Relaxed structures: SnGeSeTe

In SnGeSeTe, every Ge atom was replaced by Cd, Hg or Pb. Each began in the structure of SnGeSeTe, and the atoms and the lattice relaxed within its symmetry.

SnGeSeTe (Pmc21), relaxed in rVV10 (our DFT code):
{"group": "Pmc2_1", "cell": {"a": 4.199, "b": 4.862, "c": 11.642}, "sites": [["Ge", "2a", 0, 0.0927, 0.6174], ["Se", "2b", 0.5, 0.2459, 0.1447], ["Sn", "2b", 0.5, 0.3347, 0.3855], ["Te", "2a", 0, 0.237, 0.8524]]}

SnGeSeTe (Pmc21), relaxed in optB86b-vdW (VASP):
{"group": "Pmc2_1", "cell": {"a": 4.129, "b": 4.719, "c": 11.373}, "sites": [["Ge", "2a", 0, 0.0964, 0.6136], ["Se", "2b", 0.5, 0.2473, 0.1444], ["Sn", "2b", 0.5, 0.318, 0.3903], ["Te", "2a", 0, 0.2414, 0.8517]]}

SnGeSeTe (Pmc21), relaxed in r2SCAN+rVV10 (our DFT code):
{"group": "Pmc2_1", "cell": {"a": 4.089, "b": 4.807, "c": 11.376}, "sites": [["Ge", "2a", 0, 0.0983, 0.6165], ["Se", "2b", 0.5, 0.2347, 0.146], ["Sn", "2b", 0.5, 0.3267, 0.3865], ["Te", "2a", 0, 0.2465, 0.851]]}

SnGeSeTe (Pmc21), relaxed in SCAN+rVV10 (VASP):
{"group": "Pmc2_1", "cell": {"a": 4.097, "b": 4.785, "c": 11.375}, "sites": [["Ge", "2a", 0, 0.101, 0.6169], ["Se", "2b", 0.5, 0.2343, 0.1455], ["Sn", "2b", 0.5, 0.3236, 0.3859], ["Te", "2a", 0, 0.247, 0.8518]]}

SnGeSeTe (Pmc21), relaxed in optB88-vdW (CP2K):
{"group": "Pmc2_1", "cell": {"a": 4.195, "b": 4.955, "c": 11.788}, "sites": [["Ge", "2a", 0, 0.0916, 0.6207], ["Se", "2b", 0.5, 0.2447, 0.145], ["Sn", "2b", 0.5, 0.3442, 0.3812], ["Te", "2a", 0, 0.2346, 0.853]]}

SnCdSeTe (Pmc21), unstable to distortion according to a learned potential, relaxed in r2SCAN+rVV10 (our DFT code):
{"group": "Pmc2_1", "cell": {"a": 4.356, "b": 4.375, "c": 11.717}, "sites": [["Cd", "2a", 0, 0.1272, 0.1244], ["Se", "2b", 0.5, 0.4903, 0.6299], ["Sn", "2b", 0.5, 0.4981, 0.8694], ["Te", "2a", 0, 0.0034, 0.8763]]}

SnCdSeTe (Pmc21), unstable to distortion according to a learned potential, relaxed in SCAN+rVV10 (VASP):
{"group": "Pmc2_1", "cell": {"a": 4.337, "b": 4.35, "c": 11.826}, "sites": [["Cd", "2a", 0, 0.1124, 0.1244], ["Se", "2b", 0.5, 0.4925, 0.6336], ["Sn", "2b", 0.5, 0.4956, 0.8642], ["Te", "2a", 0, 0.0062, 0.8778]]}

SnHgSeTe (Pmc21), unstable to distortion according to a learned potential, relaxed in optB86b-vdW (VASP):
{"group": "Pmc2_1", "cell": {"a": 4.371, "b": 4.35, "c": 11.858}, "sites": [["Hg", "2a", 0, 0.1006, 0.1237], ["Se", "2b", 0.5, 0.4701, 0.6323], ["Sn", "2b", 0.5, 0.4928, 0.8665], ["Te", "2a", 0, 0.0002, 0.3775]]}

SnHgSeTe (Pmc21), unstable to distortion according to a learned potential, relaxed in r2SCAN+rVV10 (our DFT code):
{"group": "Pmc2_1", "cell": {"a": 4.37, "b": 4.338, "c": 11.763}, "sites": [["Hg", "2a", 0, 0.1246, 0.1221], ["Se", "2b", 0.5, 0.4721, 0.6342], ["Sn", "2b", 0.5, 0.4927, 0.8662], ["Te", "2a", 0, 0.0032, 0.8774]]}

SnHgSeTe (Pmc21), unstable to distortion according to a learned potential, relaxed in SCAN+rVV10 (VASP):
{"group": "Pmc2_1", "cell": {"a": 4.345, "b": 4.33, "c": 11.835}, "sites": [["Hg", "2a", 0, 0.108, 0.1184], ["Se", "2b", 0.5, 0.4783, 0.6388], ["Sn", "2b", 0.5, 0.4929, 0.8646], ["Te", "2a", 0, 0.0035, 0.8782]]}

SnHgSeTe (Pmc21), unstable to distortion according to a learned potential, relaxed in optB88-vdW (CP2K):
{"group": "Pmc2_1", "cell": {"a": 4.48, "b": 4.467, "c": 12.168}, "sites": [["Hg", "2a", 0, 0.1277, 0.1214], ["Se", "2b", 0.5, 0.4734, 0.6364], ["Sn", "2b", 0.5, 0.4905, 0.8639], ["Te", "2a", 0, 0.0105, 0.8784]]}

SnPbSeTe (Pmc21), relaxed in rVV10 (our DFT code):
{"group": "Pmc2_1", "cell": {"a": 4.522, "b": 4.568, "c": 12.514}, "sites": [["Pb", "2a", 0, 0.1158, 0.6192], ["Se", "2b", 0.5, 0.3126, 0.1444], ["Sn", "2b", 0.5, 0.3333, 0.3651], ["Te", "2a", 0, 0.2107, 0.8712]]}

SnPbSeTe (Pmc21), relaxed in r2SCAN+rVV10 (our DFT code):
{"group": "Pmc2_1", "cell": {"a": 4.411, "b": 4.541, "c": 12.15}, "sites": [["Pb", "2a", 0, 0.1372, 0.6152], ["Se", "2b", 0.5, 0.2816, 0.1481], ["Sn", "2b", 0.5, 0.3121, 0.3684], ["Te", "2a", 0, 0.2408, 0.8682]]}

SnCdSeTe (Pmc21), held on the lattice of SnGeSeTe, relaxed in rVV10 (our DFT code):
{"group": "Pmc2_1", "cell": {"a": 4.2, "b": 4.865, "c": 11.681}, "sites": [["Cd", "2a", 0, 0.1433, 0.127], ["Se", "2b", 0.5, 0.4929, 0.6265], ["Sn", "2b", 0.5, 0.4874, 0.8714], ["Te", "2a", 0, 0.02, 0.875]]}

SnCdSeTe (Pmc21), held on the lattice of SnGeSeTe, relaxed in r2SCAN+rVV10 (our DFT code):
{"group": "Pmc2_1", "cell": {"a": 4.089, "b": 4.814, "c": 11.425}, "sites": [["Cd", "2a", 0, 0.142, 0.127], ["Se", "2b", 0.5, 0.4933, 0.6262], ["Sn", "2b", 0.5, 0.4911, 0.872], ["Te", "2a", 0, 0.0196, 0.8748]]}

SnCdSeTe (Pmc21), held on the lattice of SnGeSeTe, relaxed in SCAN+rVV10 (VASP):
{"group": "Pmc2_1", "cell": {"a": 4.095, "b": 4.812, "c": 11.345}, "sites": [["Cd", "2a", 0, 0.1449, 0.1281], ["Se", "2b", 0.5, 0.492, 0.6273], ["Sn", "2b", 0.5, 0.4966, 0.8705], ["Te", "2a", 0, 0.0363, 0.8741]]}
